Crystal record: CoCuW2P4 (P-3m1)

This crystal was modelled from CoNiW2P4 (P-3m1) by replacing Ni by Cu.

How was it computed?
The DFT code relaxed the cell in r2SCAN, with the DFT code's soft PAW datasets, plane waves to 500 eV, Gaussian smearing of 0.1 eV. A copy was also relaxed with PBEsol.

Computing times, on virtual CPUs of a shared AMD EPYC server
Method | k-points | One run
r2SCAN | 12×12×3 | 52 s on 1 CPU
PBEsol | 12×12×3 | 28 s on 1 CPU
r2SCAN+rVV10 | 12×12×3 | 34 s on 1 CPU
HSE06 | 10×10×3 | 63 s on 4 CPUs
HISS+SOC | 10×10×3 | 2.7 min on 16 CPUs
PBEsol+DMFT (w2dynamics) | 16×16×4 | not given
One run is the wall time to compute the 8-atom cell from scratch, at fixed geometry with those k-points, plus any analysis of its bands, orbitals and charges, which differs between methods. DMFT's k-points and times are for primitive cells, which can have fewer atoms, and one run covers its bands and all the iterations of its loop.

The properties listed below are for a state with no moment on Co. The formation energy's elemental references include orthorhombic P. The resistivity is only the part that phonons cause in a perfect, ordered crystal, by the Boltzmann equation with harmonic phonons and no thermal expansion. In tests, half of 74 compounds measured 1.1 to 2 times r2SCAN's value, or 1.2 to 2.1 times PBEsol's, in part from their defects. A quarter measured more, carbides often several times as much, and a few about a third less than was computed. Spin-orbit coupling is left out, and can matter with W: in tests with Ta, W, Re, Ir and Pt, leaving it out put the resistivity 4 to 36% low. The mean over directions is the inverse of the mean conductivity, and is near a polycrystal's value.

Where are the atoms?
The crystal is trigonal (P-3m1). Its primitive cell in POSCAR format:
CoCuW2P4
1.0
3.3488 0 0
-1.6744 2.9001 0
0 0 11.3062
P Co Cu W
4 1 1 2
Direct
0.3333 0.6667 0.1028
0.6667 0.3333 0.8972
0.3333 0.6667 0.374
0.6667 0.3333 0.626
0 0 0
0 0 0.5
0 0 0.2422
0 0 0.7578

What is known of its stability?
At 0 K, r2SCAN finds no imaginary vibration in a supercell of 400 atoms, though the machine-learned potential SevenNet-0 finds almost no stiffness against one strain.

What does the calculation predict?
Property | Method and value
Formation energy (eV/atom) | r2SCAN gives −0.363, PBEsol gives −0.445
Volume per atom (Å³) | r2SCAN gives 13.73, PBEsol gives 13.46
Resistivity from phonons at 300 K (mean over directions), in μΩ cm | r2SCAN gives 35.6, PBEsol gives 32.5
Bulk modulus (GPa) | PBEsol gives 202

It has no band gap in r2SCAN. It has none in HSE06 or HISS+SOC either. Dynamical mean-field theory (PBEsol+DMFT in w2dynamics; U = 7.3 eV and J = 0.88 eV on Co d; a static U of 2 eV on P p) describes the paramagnet at 600 K. Such results depend on U and J, and some true Mott insulators stay metals. The paramagnet is a Fermi liquid. It has a mass enhancement of 1.1 and no large unscreened d moment.